Relaxed structures: In2Hf2O7

Shear strain was applied to In2Hf2O7 between [010] and [100]. The strain is the decrease of the right angle between them, in hundredths of a radian. Only the atoms relaxed in the strained cells.

In2Hf2O7 (C2/m), +0.75% shear strain between [010] and [100], relaxed in PBE (VASP):
{"group": "P-1", "cell": {"a": 5.53, "b": 5.712, "c": 5.753, "alpha": 107.27, "beta": 96.05, "gamma": 95.97}, "sites": [["Hf", "2i", 0.3992, 0.2545, 0.2575], ["In", "2i", 0.0016, 0.3106, 0.692], ["O", "1d", 0.5, 0, 0], ["O", "2i", 0.2001, 0.4092, 0.0546], ["O", "2i", 0.2039, 0.0501, 0.4132], ["O", "2i", 0.2661, 0.558, 0.5598]]}

In2Hf2O7 (C2/m), +2.25% shear strain between [010] and [100], relaxed in PBE (VASP):
{"group": "P-1", "cell": {"a": 5.53, "b": 5.671, "c": 5.794, "alpha": 107.27, "beta": 96.13, "gamma": 95.89}, "sites": [["Hf", "2i", 0.3992, 0.2513, 0.2604], ["In", "2i", 0.0046, 0.313, 0.6947], ["O", "1d", 0.5, 0, 0], ["O", "2i", 0.1958, 0.4044, 0.0586], ["O", "2i", 0.2078, 0.0455, 0.4173], ["O", "2i", 0.2664, 0.5559, 0.5615]]}
